Relaxed structures: YSc7

One point defect at a time was put into YSc7: Sc vacancy (next to 10 Sc and 2 Y); Y vacancy; O interstitial. The perfect cell has 32 atoms. Its lattice was held, and the atoms relaxed.

YSc7 (Fm-3m), relaxed in r2SCAN:
{"group": "Fm-3m", "cell": {"a": 9.406}, "sites": [["Sc", "4b", 0, 0, 0.5], ["Sc", "24d", 0, 0.25, 0.25], ["Y", "4a", 0, 0, 0]]}

YSc7 (Fm-3m), relaxed in PBEsol:
{"group": "Fm-3m", "cell": {"a": 9.21}, "sites": [["Sc", "4b", 0, 0, 0.5], ["Sc", "24d", 0, 0.25, 0.25], ["Y", "4a", 0, 0, 0]]}

A neutral Sc vacancy (next to 10 Sc and 2 Y) in YSc7 (Fm-3m), 32-atom cell, relaxed in r2SCAN:
{"group": "Cmmm", "cell": {"a": 13.303, "b": 13.303, "c": 9.406}, "sites": [["Sc", "2a", 0, 0, 0], ["Sc", "2c", 0, 0.5, 0.5], ["Sc", "2d", 0, 0, 0.5], ["Sc", "4e", 0.25, 0.25, 0], ["Sc", "4f", 0.25, 0.25, 0.5], ["Sc", "4g", 0.2493, 0, 0], ["Sc", "4j", 0, 0.2516, 0.5], ["Sc", "16r", 0.1249, 0.1264, 0.2472], ["Sc", "16r", 0.1278, 0.3747, 0.2545], ["Y", "4h", 0.2499, 0, 0.5], ["Y", "4i", 0, 0.2586, 0]]}

A neutral Sc vacancy (next to 10 Sc and 2 Y) in YSc7 (Fm-3m), 32-atom cell, relaxed in PBEsol:
{"group": "Cmmm", "cell": {"a": 13.025, "b": 13.025, "c": 9.21}, "sites": [["Sc", "2a", 0, 0, 0], ["Sc", "2c", 0, 0.5, 0.5], ["Sc", "2d", 0, 0, 0.5], ["Sc", "4e", 0.25, 0.25, 0], ["Sc", "4f", 0.25, 0.25, 0.5], ["Sc", "4g", 0.2486, 0, 0], ["Sc", "4j", 0, 0.2511, 0.5], ["Sc", "16r", 0.1249, 0.126, 0.248], ["Sc", "16r", 0.1271, 0.3745, 0.2535], ["Y", "4h", 0.2499, 0, 0.5], ["Y", "4i", 0, 0.2554, 0]]}

A neutral Y vacancy in YSc7 (Fm-3m), 32-atom cell, relaxed in r2SCAN:
{"group": "Pm-3m", "cell": {"a": 9.406}, "sites": [["Sc", "1b", 0.5, 0.5, 0.5], ["Sc", "3d", 0, 0, 0.5], ["Sc", "12i", 0, 0.2486, 0.2486], ["Sc", "12j", 0.2478, 0.2478, 0.5], ["Y", "3c", 0, 0.5, 0.5]]}

A neutral Y vacancy in YSc7 (Fm-3m), 32-atom cell, relaxed in PBEsol:
{"group": "Pm-3m", "cell": {"a": 9.21}, "sites": [["Sc", "1b", 0.5, 0.5, 0.5], ["Sc", "3d", 0, 0, 0.5], ["Sc", "12i", 0, 0.2488, 0.2488], ["Sc", "12j", 0.2483, 0.2483, 0.5], ["Y", "3c", 0, 0.5, 0.5]]}

A neutral O interstitial in YSc7 (Fm-3m), 32-atom cell, relaxed in r2SCAN:
{"group": "P4mm", "cell": {"a": 9.406, "c": 9.406}, "sites": [["O", "1b", 0.5, 0.5, 0.7375], ["Sc", "1a", 0, 0, 0.5004], ["Sc", "1b", 0.5, 0.5, 0.5055], ["Sc", "2c", 0, 0.5, 0.9986], ["Sc", "4d", 0.2442, 0.2442, 0.4965], ["Sc", "4d", 0.2481, 0.2481, 0.0033], ["Sc", "4e", 0, 0.2505, 0.2492], ["Sc", "4e", 0, 0.2514, 0.7511], ["Sc", "4f", 0.2501, 0.5, 0.2527], ["Sc", "4f", 0.2612, 0.5, 0.7488], ["Y", "1a", 0, 0, 0.9973], ["Y", "1b", 0.5, 0.5, 0.9973], ["Y", "2c", 0, 0.5, 0.5044]]}

A neutral O interstitial in YSc7 (Fm-3m), 32-atom cell, relaxed in PBEsol:
{"group": "P4mm", "cell": {"a": 9.21, "c": 9.21}, "sites": [["O", "1b", 0.5, 0.5, 0.7393], ["Sc", "1a", 0, 0, 0.4999], ["Sc", "1b", 0.5, 0.5, 0.5033], ["Sc", "2c", 0, 0.5, 0.9991], ["Sc", "4d", 0.2449, 0.2449, 0.4969], ["Sc", "4d", 0.2478, 0.2478, 0.0031], ["Sc", "4e", 0, 0.2502, 0.2494], ["Sc", "4e", 0, 0.2504, 0.7509], ["Sc", "4f", 0.2491, 0.5, 0.2522], ["Sc", "4f", 0.2592, 0.5, 0.7491], ["Y", "1a", 0, 0, 0.9987], ["Y", "1b", 0.5, 0.5, 0.9998], ["Y", "2c", 0, 0.5, 0.5026]]}
